Relaxed structures: Be2Zn5S7

Biaxial strain was applied to Be2Zn5S7 in the (0001) plane. Positive strain is tensile. Indices refer to the conventional cell of the ordered crystal (R3m). The atoms and the rest of the lattice relaxed, so that the only stress is the imposed one.

Be2Zn5S7 (R3m), relaxed in HSE06 (our DFT code):
{"group": "R3m", "cell": {"a": 3.719, "c": 64.332}, "sites": [["Be", "3a", 0, 0, 0.2828], ["Be", "3a", 0, 0, 0.5737], ["S", "3a", 0, 0, 0.0588], ["S", "3a", 0, 0, 0.1581], ["S", "3a", 0, 0, 0.2503], ["S", "3a", 0, 0, 0.4418], ["S", "3a", 0, 0, 0.5412], ["S", "3a", 0, 0, 0.6757], ["S", "3a", 0, 0, 0.9592], ["Zn", "3a", 0, 0, 0.095], ["Zn", "3a", 0, 0, 0.1944], ["Zn", "3a", 0, 0, 0.478], ["Zn", "3a", 0, 0, 0.712], ["Zn", "3a", 0, 0, 0.9956]]}

Be2Zn5S7 (R3m), relaxed in PBEsol+D4 (our DFT code):
{"group": "R3m", "cell": {"a": 3.657, "c": 63.345}, "sites": [["Be", "3a", 0, 0, 0.2832], ["Be", "3a", 0, 0, 0.5738], ["S", "3a", 0, 0, 0.0588], ["S", "3a", 0, 0, 0.1579], ["S", "3a", 0, 0, 0.2503], ["S", "3a", 0, 0, 0.4417], ["S", "3a", 0, 0, 0.5409], ["S", "3a", 0, 0, 0.6759], ["S", "3a", 0, 0, 0.9595], ["Zn", "3a", 0, 0, 0.0949], ["Zn", "3a", 0, 0, 0.1941], ["Zn", "3a", 0, 0, 0.4778], ["Zn", "3a", 0, 0, 0.7121], ["Zn", "3a", 0, 0, 0.9958]]}

Be2Zn5S7 (R3m), +1% biaxial strain in the (0001) plane, relaxed in HSE06 (our DFT code):
{"group": "R3m", "cell": {"a": 3.756, "c": 63.99}, "sites": [["Be", "3a", 0, 0, 0.4263], ["Be", "3a", 0, 0, 0.7171], ["S", "3a", 0, 0, 0.0408], ["S", "3a", 0, 0, 0.3243], ["S", "3a", 0, 0, 0.459], ["S", "3a", 0, 0, 0.5584], ["S", "3a", 0, 0, 0.7498], ["S", "3a", 0, 0, 0.842], ["S", "3a", 0, 0, 0.9413], ["Zn", "3a", 0, 0, 0.0042], ["Zn", "3a", 0, 0, 0.2878], ["Zn", "3a", 0, 0, 0.5219], ["Zn", "3a", 0, 0, 0.8055], ["Zn", "3a", 0, 0, 0.9048]]}

Be2Zn5S7 (R3m), +1% biaxial strain in the (0001) plane, relaxed in PBEsol (VASP):
{"group": "R3m", "cell": {"a": 3.719, "c": 63.35}, "sites": [["Be", "3a", 0, 0, 0.4263], ["Be", "3a", 0, 0, 0.7168], ["S", "3a", 0, 0, 0.0405], ["S", "3a", 0, 0, 0.3242], ["S", "3a", 0, 0, 0.4594], ["S", "3a", 0, 0, 0.5585], ["S", "3a", 0, 0, 0.7498], ["S", "3a", 0, 0, 0.8423], ["S", "3a", 0, 0, 0.9413], ["Zn", "3a", 0, 0, 0.004], ["Zn", "3a", 0, 0, 0.2877], ["Zn", "3a", 0, 0, 0.522], ["Zn", "3a", 0, 0, 0.8058], ["Zn", "3a", 0, 0, 0.9049]]}

Be2Zn5S7 (R3m), +1% biaxial strain in the (0001) plane, relaxed in r2SCAN (our DFT code):
{"group": "R3m", "cell": {"a": 3.741, "c": 63.721}, "sites": [["Be", "3a", 0, 0, 0.4265], ["Be", "3a", 0, 0, 0.7169], ["S", "3a", 0, 0, 0.0404], ["S", "3a", 0, 0, 0.3241], ["S", "3a", 0, 0, 0.4595], ["S", "3a", 0, 0, 0.5585], ["S", "3a", 0, 0, 0.7498], ["S", "3a", 0, 0, 0.8423], ["S", "3a", 0, 0, 0.9412], ["Zn", "3a", 0, 0, 0.0038], ["Zn", "3a", 0, 0, 0.2876], ["Zn", "3a", 0, 0, 0.5221], ["Zn", "3a", 0, 0, 0.8059], ["Zn", "3a", 0, 0, 0.9049]]}

Be2Zn5S7 (R3m), +1% biaxial strain in the (0001) plane, relaxed in PBEsol+D4 (our DFT code):
{"group": "R3m", "cell": {"a": 3.694, "c": 62.985}, "sites": [["Be", "3a", 0, 0, 0.2832], ["Be", "3a", 0, 0, 0.5738], ["S", "3a", 0, 0, 0.0587], ["S", "3a", 0, 0, 0.1577], ["S", "3a", 0, 0, 0.2502], ["S", "3a", 0, 0, 0.4415], ["S", "3a", 0, 0, 0.5407], ["S", "3a", 0, 0, 0.6758], ["S", "3a", 0, 0, 0.9595], ["Zn", "3a", 0, 0, 0.0951], ["Zn", "3a", 0, 0, 0.1942], ["Zn", "3a", 0, 0, 0.4779], ["Zn", "3a", 0, 0, 0.7123], ["Zn", "3a", 0, 0, 0.996]]}

Be2Zn5S7 (R3m), +1% biaxial strain in the (0001) plane, relaxed in r2SCAN+rVV10 (our DFT code):
{"group": "R3m", "cell": {"a": 3.727, "c": 63.537}, "sites": [["Be", "3a", 0, 0, 0.4265], ["Be", "3a", 0, 0, 0.7168], ["S", "3a", 0, 0, 0.0403], ["S", "3a", 0, 0, 0.324], ["S", "3a", 0, 0, 0.4595], ["S", "3a", 0, 0, 0.5585], ["S", "3a", 0, 0, 0.7498], ["S", "3a", 0, 0, 0.8423], ["S", "3a", 0, 0, 0.9412], ["Zn", "3a", 0, 0, 0.0038], ["Zn", "3a", 0, 0, 0.2876], ["Zn", "3a", 0, 0, 0.5221], ["Zn", "3a", 0, 0, 0.8059], ["Zn", "3a", 0, 0, 0.9049]]}

Be2Zn5S7 (R3m), +2% biaxial strain in the (0001) plane, relaxed in HSE06 (our DFT code):
{"group": "R3m", "cell": {"a": 3.793, "c": 63.656}, "sites": [["Be", "3a", 0, 0, 0.4263], ["Be", "3a", 0, 0, 0.7171], ["S", "3a", 0, 0, 0.0408], ["S", "3a", 0, 0, 0.3244], ["S", "3a", 0, 0, 0.4592], ["S", "3a", 0, 0, 0.5585], ["S", "3a", 0, 0, 0.7499], ["S", "3a", 0, 0, 0.8422], ["S", "3a", 0, 0, 0.9414], ["Zn", "3a", 0, 0, 0.0039], ["Zn", "3a", 0, 0, 0.2876], ["Zn", "3a", 0, 0, 0.5218], ["Zn", "3a", 0, 0, 0.8054], ["Zn", "3a", 0, 0, 0.9047]]}

Be2Zn5S7 (R3m), +2% biaxial strain in the (0001) plane, relaxed in PBEsol (VASP):
{"group": "R3m", "cell": {"a": 3.756, "c": 63.005}, "sites": [["Be", "3a", 0, 0, 0.4263], ["Be", "3a", 0, 0, 0.7167], ["S", "3a", 0, 0, 0.0405], ["S", "3a", 0, 0, 0.3242], ["S", "3a", 0, 0, 0.4596], ["S", "3a", 0, 0, 0.5587], ["S", "3a", 0, 0, 0.7499], ["S", "3a", 0, 0, 0.8424], ["S", "3a", 0, 0, 0.9414], ["Zn", "3a", 0, 0, 0.0037], ["Zn", "3a", 0, 0, 0.2875], ["Zn", "3a", 0, 0, 0.5219], ["Zn", "3a", 0, 0, 0.8057], ["Zn", "3a", 0, 0, 0.9047]]}

Be2Zn5S7 (R3m), +2% biaxial strain in the (0001) plane, relaxed in r2SCAN (our DFT code):
{"group": "R3m", "cell": {"a": 3.778, "c": 63.393}, "sites": [["Be", "3a", 0, 0, 0.4265], ["Be", "3a", 0, 0, 0.7168], ["S", "3a", 0, 0, 0.0404], ["S", "3a", 0, 0, 0.3241], ["S", "3a", 0, 0, 0.4597], ["S", "3a", 0, 0, 0.5586], ["S", "3a", 0, 0, 0.7499], ["S", "3a", 0, 0, 0.8425], ["S", "3a", 0, 0, 0.9413], ["Zn", "3a", 0, 0, 0.0036], ["Zn", "3a", 0, 0, 0.2874], ["Zn", "3a", 0, 0, 0.522], ["Zn", "3a", 0, 0, 0.8058], ["Zn", "3a", 0, 0, 0.9047]]}

Be2Zn5S7 (R3m), +2% biaxial strain in the (0001) plane, relaxed in PBEsol+D4 (our DFT code):
{"group": "R3m", "cell": {"a": 3.731, "c": 62.634}, "sites": [["Be", "3a", 0, 0, 0.4263], ["Be", "3a", 0, 0, 0.7167], ["S", "3a", 0, 0, 0.0406], ["S", "3a", 0, 0, 0.3242], ["S", "3a", 0, 0, 0.4596], ["S", "3a", 0, 0, 0.5587], ["S", "3a", 0, 0, 0.7499], ["S", "3a", 0, 0, 0.8425], ["S", "3a", 0, 0, 0.9414], ["Zn", "3a", 0, 0, 0.0037], ["Zn", "3a", 0, 0, 0.2875], ["Zn", "3a", 0, 0, 0.5219], ["Zn", "3a", 0, 0, 0.8058], ["Zn", "3a", 0, 0, 0.9047]]}

Be2Zn5S7 (R3m), +2% biaxial strain in the (0001) plane, relaxed in r2SCAN+rVV10 (our DFT code):
{"group": "R3m", "cell": {"a": 3.764, "c": 63.199}, "sites": [["Be", "3a", 0, 0, 0.2833], ["Be", "3a", 0, 0, 0.5735], ["S", "3a", 0, 0, 0.0587], ["S", "3a", 0, 0, 0.1575], ["S", "3a", 0, 0, 0.2501], ["S", "3a", 0, 0, 0.4413], ["S", "3a", 0, 0, 0.5403], ["S", "3a", 0, 0, 0.6759], ["S", "3a", 0, 0, 0.9596], ["Zn", "3a", 0, 0, 0.0953], ["Zn", "3a", 0, 0, 0.1941], ["Zn", "3a", 0, 0, 0.478], ["Zn", "3a", 0, 0, 0.7126], ["Zn", "3a", 0, 0, 0.9964]]}

Be2Zn5S7 (R3m), +3% biaxial strain in the (0001) plane, relaxed in HSE06 (our DFT code):
{"group": "R3m", "cell": {"a": 3.831, "c": 63.33}, "sites": [["Be", "3a", 0, 0, 0.283], ["Be", "3a", 0, 0, 0.5736], ["S", "3a", 0, 0, 0.0585], ["S", "3a", 0, 0, 0.1576], ["S", "3a", 0, 0, 0.25], ["S", "3a", 0, 0, 0.4413], ["S", "3a", 0, 0, 0.5406], ["S", "3a", 0, 0, 0.6756], ["S", "3a", 0, 0, 0.9592], ["Zn", "3a", 0, 0, 0.0954], ["Zn", "3a", 0, 0, 0.1946], ["Zn", "3a", 0, 0, 0.4783], ["Zn", "3a", 0, 0, 0.7125], ["Zn", "3a", 0, 0, 0.9963]]}

Be2Zn5S7 (R3m), +3% biaxial strain in the (0001) plane, relaxed in PBEsol (VASP):
{"group": "R3m", "cell": {"a": 3.793, "c": 62.67}, "sites": [["Be", "3a", 0, 0, 0.4263], ["Be", "3a", 0, 0, 0.7166], ["S", "3a", 0, 0, 0.0405], ["S", "3a", 0, 0, 0.3243], ["S", "3a", 0, 0, 0.4598], ["S", "3a", 0, 0, 0.5588], ["S", "3a", 0, 0, 0.75], ["S", "3a", 0, 0, 0.8426], ["S", "3a", 0, 0, 0.9415], ["Zn", "3a", 0, 0, 0.0035], ["Zn", "3a", 0, 0, 0.2873], ["Zn", "3a", 0, 0, 0.5218], ["Zn", "3a", 0, 0, 0.8057], ["Zn", "3a", 0, 0, 0.9046]]}

Be2Zn5S7 (R3m), +3% biaxial strain in the (0001) plane, relaxed in r2SCAN (our DFT code):
{"group": "R3m", "cell": {"a": 3.815, "c": 63.073}, "sites": [["Be", "3a", 0, 0, 0.4266], ["Be", "3a", 0, 0, 0.7167], ["S", "3a", 0, 0, 0.0404], ["S", "3a", 0, 0, 0.3242], ["S", "3a", 0, 0, 0.4598], ["S", "3a", 0, 0, 0.5588], ["S", "3a", 0, 0, 0.7499], ["S", "3a", 0, 0, 0.8426], ["S", "3a", 0, 0, 0.9414], ["Zn", "3a", 0, 0, 0.0034], ["Zn", "3a", 0, 0, 0.2873], ["Zn", "3a", 0, 0, 0.5219], ["Zn", "3a", 0, 0, 0.8057], ["Zn", "3a", 0, 0, 0.9046]]}

Be2Zn5S7 (R3m), +3% biaxial strain in the (0001) plane, relaxed in PBEsol+D4 (our DFT code):
{"group": "R3m", "cell": {"a": 3.767, "c": 62.292}, "sites": [["Be", "3a", 0, 0, 0.4263], ["Be", "3a", 0, 0, 0.7166], ["S", "3a", 0, 0, 0.0406], ["S", "3a", 0, 0, 0.3243], ["S", "3a", 0, 0, 0.4598], ["S", "3a", 0, 0, 0.5588], ["S", "3a", 0, 0, 0.75], ["S", "3a", 0, 0, 0.8426], ["S", "3a", 0, 0, 0.9415], ["Zn", "3a", 0, 0, 0.0035], ["Zn", "3a", 0, 0, 0.2873], ["Zn", "3a", 0, 0, 0.5218], ["Zn", "3a", 0, 0, 0.8057], ["Zn", "3a", 0, 0, 0.9046]]}

Be2Zn5S7 (R3m), +3% biaxial strain in the (0001) plane, relaxed in r2SCAN+rVV10 (our DFT code):
{"group": "R3m", "cell": {"a": 3.801, "c": 62.869}, "sites": [["Be", "3a", 0, 0, 0.4265], ["Be", "3a", 0, 0, 0.7167], ["S", "3a", 0, 0, 0.0404], ["S", "3a", 0, 0, 0.3242], ["S", "3a", 0, 0, 0.4599], ["S", "3a", 0, 0, 0.5588], ["S", "3a", 0, 0, 0.75], ["S", "3a", 0, 0, 0.8427], ["S", "3a", 0, 0, 0.9414], ["Zn", "3a", 0, 0, 0.0034], ["Zn", "3a", 0, 0, 0.2872], ["Zn", "3a", 0, 0, 0.5219], ["Zn", "3a", 0, 0, 0.8058], ["Zn", "3a", 0, 0, 0.9046]]}

Be2Zn5S7 (R3m), +3% biaxial strain in the (0001) plane, other dimensions held, relaxed in HSE06 (our DFT code):
{"group": "R3m", "cell": {"a": 3.831, "c": 64.333}, "sites": [["Be", "3a", 0, 0, 0.2828], ["Be", "3a", 0, 0, 0.5735], ["S", "3a", 0, 0, 0.0586], ["S", "3a", 0, 0, 0.1578], ["S", "3a", 0, 0, 0.2501], ["S", "3a", 0, 0, 0.4415], ["S", "3a", 0, 0, 0.5407], ["S", "3a", 0, 0, 0.6757], ["S", "3a", 0, 0, 0.9593], ["Zn", "3a", 0, 0, 0.0953], ["Zn", "3a", 0, 0, 0.1945], ["Zn", "3a", 0, 0, 0.4782], ["Zn", "3a", 0, 0, 0.7124], ["Zn", "3a", 0, 0, 0.9961]]}

Be2Zn5S7 (R3m), +3% biaxial strain in the (0001) plane, other dimensions held, relaxed in PBEsol (VASP):
{"group": "R3m", "cell": {"a": 3.793, "c": 63.702}, "sites": [["Be", "3a", 0, 0, 0.4265], ["Be", "3a", 0, 0, 0.7168], ["S", "3a", 0, 0, 0.0404], ["S", "3a", 0, 0, 0.3242], ["S", "3a", 0, 0, 0.4596], ["S", "3a", 0, 0, 0.5586], ["S", "3a", 0, 0, 0.7499], ["S", "3a", 0, 0, 0.8424], ["S", "3a", 0, 0, 0.9413], ["Zn", "3a", 0, 0, 0.0037], ["Zn", "3a", 0, 0, 0.2875], ["Zn", "3a", 0, 0, 0.5219], ["Zn", "3a", 0, 0, 0.8058], ["Zn", "3a", 0, 0, 0.9047]]}

Be2Zn5S7 (R3m), +3% biaxial strain in the (0001) plane, other dimensions held, relaxed in r2SCAN (our DFT code):
{"group": "R3m", "cell": {"a": 3.815, "c": 64.058}, "sites": [["Be", "3a", 0, 0, 0.4267], ["Be", "3a", 0, 0, 0.7169], ["S", "3a", 0, 0, 0.0403], ["S", "3a", 0, 0, 0.3241], ["S", "3a", 0, 0, 0.4597], ["S", "3a", 0, 0, 0.5586], ["S", "3a", 0, 0, 0.7499], ["S", "3a", 0, 0, 0.8425], ["S", "3a", 0, 0, 0.9413], ["Zn", "3a", 0, 0, 0.0035], ["Zn", "3a", 0, 0, 0.2874], ["Zn", "3a", 0, 0, 0.522], ["Zn", "3a", 0, 0, 0.8058], ["Zn", "3a", 0, 0, 0.9047]]}

Be2Zn5S7 (R3m), +3% biaxial strain in the (0001) plane, other dimensions held, relaxed in PBEsol+D4 (our DFT code):
{"group": "R3m", "cell": {"a": 3.767, "c": 63.346}, "sites": [["Be", "3a", 0, 0, 0.4264], ["Be", "3a", 0, 0, 0.7168], ["S", "3a", 0, 0, 0.0404], ["S", "3a", 0, 0, 0.3242], ["S", "3a", 0, 0, 0.4596], ["S", "3a", 0, 0, 0.5586], ["S", "3a", 0, 0, 0.7499], ["S", "3a", 0, 0, 0.8425], ["S", "3a", 0, 0, 0.9413], ["Zn", "3a", 0, 0, 0.0037], ["Zn", "3a", 0, 0, 0.2875], ["Zn", "3a", 0, 0, 0.522], ["Zn", "3a", 0, 0, 0.8058], ["Zn", "3a", 0, 0, 0.9047]]}

Be2Zn5S7 (R3m), +3% biaxial strain in the (0001) plane, other dimensions held, relaxed in r2SCAN+rVV10 (our DFT code):
{"group": "R3m", "cell": {"a": 3.801, "c": 63.883}, "sites": [["Be", "3a", 0, 0, 0.4266], ["Be", "3a", 0, 0, 0.7168], ["S", "3a", 0, 0, 0.0403], ["S", "3a", 0, 0, 0.3241], ["S", "3a", 0, 0, 0.4597], ["S", "3a", 0, 0, 0.5586], ["S", "3a", 0, 0, 0.7499], ["S", "3a", 0, 0, 0.8425], ["S", "3a", 0, 0, 0.9413], ["Zn", "3a", 0, 0, 0.0035], ["Zn", "3a", 0, 0, 0.2874], ["Zn", "3a", 0, 0, 0.522], ["Zn", "3a", 0, 0, 0.8059], ["Zn", "3a", 0, 0, 0.9047]]}
